Relaxed structures: BaAu2GaGe

In BaAu2GaGe, a fraction x of the Ga atoms was replaced by Al. Every composition used one cell of 10 atoms with 2 of these sites, and the atoms and the lattice relaxed.

BaAu2GaGe (F222), relaxed in r2SCAN (our DFT code):
{"group": "F222", "cell": {"a": 6.536, "b": 6.54, "c": 10.841}, "sites": [["Au", "8g", 0, 0, 0.3657], ["Ba", "4a", 0, 0, 0], ["Ga", "4d", 0.25, 0.25, 0.75], ["Ge", "4c", 0.25, 0.25, 0.25]]}

BaAu2GaGe (F222), relaxed in PBEsol (our DFT code):
{"group": "F222", "cell": {"a": 6.463, "b": 6.474, "c": 10.727}, "sites": [["Au", "8g", 0, 0, 0.3685], ["Ba", "4a", 0, 0, 0], ["Ga", "4c", 0.25, 0.25, 0.25], ["Ge", "4d", 0.25, 0.25, 0.75]]}

BaAu2GaGe (F222), relaxed in r2SCAN+rVV10 (our DFT code):
{"group": "F222", "cell": {"a": 6.5, "b": 6.502, "c": 10.755}, "sites": [["Au", "8g", 0, 0, 0.3665], ["Ba", "4a", 0, 0, 0], ["Ga", "4d", 0.25, 0.25, 0.75], ["Ge", "4c", 0.25, 0.25, 0.25]]}

BaAu2GaGe (F222), relaxed in HSE06 (our DFT code):
{"group": "F222", "cell": {"a": 6.52, "b": 6.524, "c": 10.962}, "sites": [["Au", "8g", 0, 0, 0.3668], ["Ba", "4a", 0, 0, 0], ["Ga", "4c", 0.25, 0.25, 0.25], ["Ge", "4d", 0.25, 0.25, 0.75]]}

BaAu2GaGe (F222), relaxed in HSE12s (our DFT code):
{"group": "F222", "cell": {"a": 6.518, "b": 6.524, "c": 10.996}, "sites": [["Au", "8g", 0, 0, 0.3666], ["Ba", "4a", 0, 0, 0], ["Ga", "4c", 0.25, 0.25, 0.25], ["Ge", "4d", 0.25, 0.25, 0.75]]}

BaAu2GaGe (F222), relaxed in rev-vdW-DF2 (CP2K):
{"group": "F222", "cell": {"a": 6.573, "b": 6.583, "c": 10.928}, "sites": [["Au", "8g", 0, 0, 0.3694], ["Ba", "4a", 0, 0, 0], ["Ga", "4c", 0.25, 0.25, 0.25], ["Ge", "4d", 0.25, 0.25, 0.75]]}

Ba2Au4AlGaGe2 (C222), relaxed in PBEsol (our DFT code):
{"group": "C222", "cell": {"a": 6.436, "b": 10.846, "c": 6.419}, "sites": [["Al", "2c", 0, 0.5, 0.5], ["Au", "8l", 0.2469, 0.381, 0.2538], ["Ba", "4k", 0.25, 0.25, 0.7536], ["Ga", "2a", 0, 0, 0], ["Ge", "2b", 0, 0.5, 0], ["Ge", "2d", 0, 0, 0.5]]}

Ba2Au4AlGaGe2 (C222), relaxed in r2SCAN+rVV10 (our DFT code):
{"group": "C222", "cell": {"a": 6.46, "b": 10.895, "c": 6.453}, "sites": [["Al", "2c", 0, 0.5, 0.5], ["Au", "8l", 0.2469, 0.3829, 0.2539], ["Ba", "4k", 0.25, 0.25, 0.7538], ["Ga", "2a", 0, 0, 0], ["Ge", "2b", 0, 0.5, 0], ["Ge", "2d", 0, 0, 0.5]]}

Ba2Au4AlGaGe2 (C222), relaxed in HSE06 (our DFT code):
{"group": "C222", "cell": {"a": 6.485, "b": 11.068, "c": 6.476}, "sites": [["Al", "2c", 0, 0.5, 0.5], ["Au", "8l", 0.2464, 0.3833, 0.2542], ["Ba", "4k", 0.25, 0.25, 0.7532], ["Ga", "2a", 0, 0, 0], ["Ge", "2b", 0, 0.5, 0], ["Ge", "2d", 0, 0, 0.5]]}

Ba2Au4AlGaGe2 (C222), relaxed in HSE12s (our DFT code):
{"group": "C222", "cell": {"a": 6.485, "b": 11.099, "c": 6.475}, "sites": [["Al", "2c", 0, 0.5, 0.5], ["Au", "8l", 0.2464, 0.3835, 0.2542], ["Ba", "4k", 0.25, 0.25, 0.7531], ["Ga", "2a", 0, 0, 0], ["Ge", "2b", 0, 0.5, 0], ["Ge", "2d", 0, 0, 0.5]]}

Ba2Au4AlGaGe2 (C222), relaxed in rev-vdW-DF2 (CP2K):
{"group": "C222", "cell": {"a": 6.536, "b": 11.055, "c": 6.518}, "sites": [["Al", "2c", 0, 0.5, 0.5], ["Au", "8l", 0.2454, 0.3804, 0.2554], ["Ba", "4k", 0.25, 0.25, 0.7542], ["Ga", "2a", 0, 0, 0], ["Ge", "2b", 0, 0.5, 0], ["Ge", "2d", 0, 0, 0.5]]}

BaAu2AlGe (F222), relaxed in r2SCAN (our DFT code):
{"group": "F222", "cell": {"a": 6.428, "b": 6.429, "c": 11.171}, "sites": [["Al", "4c", 0.25, 0.25, 0.25], ["Au", "8g", 0, 0, 0.3661], ["Ba", "4a", 0, 0, 0], ["Ge", "4d", 0.25, 0.25, 0.75]]}

BaAu2AlGe (F222), relaxed in PBEsol (our DFT code):
{"group": "F222", "cell": {"a": 6.375, "b": 6.379, "c": 10.991}, "sites": [["Al", "4c", 0.25, 0.25, 0.25], ["Au", "8g", 0, 0, 0.3695], ["Ba", "4a", 0, 0, 0], ["Ge", "4d", 0.25, 0.25, 0.75]]}

BaAu2AlGe (F222), relaxed in r2SCAN+rVV10 (our DFT code):
{"group": "F222", "cell": {"a": 6.393, "b": 6.396, "c": 11.083}, "sites": [["Al", "4c", 0.25, 0.25, 0.25], ["Au", "8g", 0, 0, 0.3674], ["Ba", "4a", 0, 0, 0], ["Ge", "4d", 0.25, 0.25, 0.75]]}

BaAu2AlGe (F222), relaxed in HSE06 (our DFT code):
{"group": "F222", "cell": {"a": 6.425, "b": 6.428, "c": 11.21}, "sites": [["Al", "4d", 0.25, 0.25, 0.75], ["Au", "8g", 0, 0, 0.3664], ["Ba", "4a", 0, 0, 0], ["Ge", "4c", 0.25, 0.25, 0.25]]}

BaAu2AlGe (F222), relaxed in HSE12s (our DFT code):
{"group": "F222", "cell": {"a": 6.426, "b": 6.429, "c": 11.237}, "sites": [["Al", "4d", 0.25, 0.25, 0.75], ["Au", "8g", 0, 0, 0.3661], ["Ba", "4a", 0, 0, 0], ["Ge", "4c", 0.25, 0.25, 0.25]]}

BaAu2AlGe (F222), relaxed in rev-vdW-DF2 (CP2K):
{"group": "F222", "cell": {"a": 6.479, "b": 6.482, "c": 11.177}, "sites": [["Al", "4c", 0.25, 0.25, 0.25], ["Au", "8g", 0, 0, 0.3692], ["Ba", "4a", 0, 0, 0], ["Ge", "4d", 0.25, 0.25, 0.75]]}
